ScIn2Mn3O9 (P-3c1)

The starting structure is that of InMnO3 (P-3c1), with the In on one of its sites replaced by Sc.

Method
VASP relaxed the atoms and the lattice in PBE+U, with PBE PAW potentials (O, Sc_sv, Mn_pv, In_d), a 520 eV cutoff, Gaussian smearing of 0.05 eV, U = 3.9 eV on Mn d and 5×5×2 k-points along the computed cell's own vectors. r2SCAN was run once at that geometry, with no U, from the same starting spins. The spins are collinear and spin–orbit coupling is left out, so no moment has an orbital part. An atom's moment is the part within a sphere round it, so the atoms' moments needn't add up to the cell's. In a test, such moments on V to Ni lay typically 0.2 to 0.4 μB from measured ordered moments. In a test, a search of spin orders like the one below ended with antiparallel spins for three in four known antiferromagnets, and with parallel ones for seven in eight ferromagnets.

Computing times, on virtual CPUs of a shared Intel Xeon server
Method | k-points | Work | Runs | Total CPU time
PBE+U (VASP) | 5×5×2 | 1 cell of 30 atoms, relaxed | 7 | 5.2 h
r2SCAN (VASP) | 5×5×2 | 1 cell of 30 atoms, fixed geometry | 1 | 2.6 h
A total includes any relaxation, mostly from another method's geometry, and further runs for band edges, spin states, other properties or references, whose cells and meshes can differ.

A machine-learned potential finds that the relaxed structure, once disturbed, distorts and gains about 16 meV per atom or more. The PBE+U formation energy is against the pure elements, each relaxed by the same method but with no U on Mn. It includes the fitted corrections of Wang et al. (2021) that the Materials Project uses: −0.687 eV for each O and −1.668 eV for each Mn. In a test on known compounds, such values lay typically 0.05 eV per atom from measured enthalpies, and over 0.18 in one case of ten. It doesn't show whether the crystal is stable against other compounds.

Structure
The crystal is trigonal (P-3c1). Its 30-atom cell in extended XYZ format, in Å:
30
Lattice="5.9884 0 0 -2.9942 5.1861 0 0 0 11.5049" pbc="T T T"
O 0 0 8.629
O 0 0 2.876
O 2.994 1.729 3.171
O 2.994 1.729 8.924
O 0 3.457 8.334
O 0 3.457 2.581
O 1.046 5.039 10.543
O 0.847 1.76 10.543
O -1.893 3.573 10.543
O 1.893 3.573 4.79
O -0.847 1.76 4.79
O -1.046 5.039 4.79
O 1.948 0.147 0.962
O 2.148 3.426 0.962
O 4.887 1.613 0.962
O 1.101 1.613 6.715
O 3.841 3.426 6.715
O 4.04 0.147 6.715
Sc 0 0 0
Sc 0 0 5.752
Mn -2.004 3.471 8.629
Mn 2.004 3.471 2.876
Mn 1.981 0 2.876
Mn 4.007 0 8.629
Mn 0.99 1.716 8.629
Mn -0.99 1.716 2.876
In 2.994 1.729 5.533
In 2.994 1.729 11.286
In 0 3.457 5.972
In 0 3.457 0.219

Spin moments in μB, in the same order of atoms:
PBE+U: 0.00 0.00 0.00 0.00 0.00 0.00 0.04 0.04 −0.04 −0.04 0.04 −0.04 −0.04 −0.04 0.04 0.04 −0.04 0.04 0.00 0.00 3.76 3.84 3.84 −3.84 −3.84 −3.76 0.00 0.00 0.00 0.00
r2SCAN: −0.02 0.02 0.02 −0.02 −0.02 0.02 0.02 0.02 −0.02 −0.02 0.02 −0.02 −0.02 −0.02 0.02 0.02 −0.02 0.02 0.00 0.00 3.56 3.67 3.67 −3.67 −3.67 −3.56 0.00 0.00 0.00 0.00

Results
Property | Method and value
Net spin moment of the 30-atom cell | PBE+U gives 0.00 μB, r2SCAN gives 0.00 μB
Formation energy | PBE+U gives −2.303 eV/atom
Volume | PBE+U gives 11.91 Å³ per atom

In PBE+U the state given has antiparallel spins that cancel, and a gap at the computed k-points. Its spins started with sizes of 5 μB on Mn. The crystal was first relaxed from a start with parallel spins, and two other patterns of signs were then tried at that geometry. The lower lay 12 meV per atom of Mn below the first state, so it was relaxed in its turn and is the one given. The first had parallel spins, with a net moment of 24.00 μB for this cell. An order that wasn't tried may lie lower. The relaxation kept the symmetry of the atoms and their starting spins. Any distortions of under 0.02 Å were then averaged out.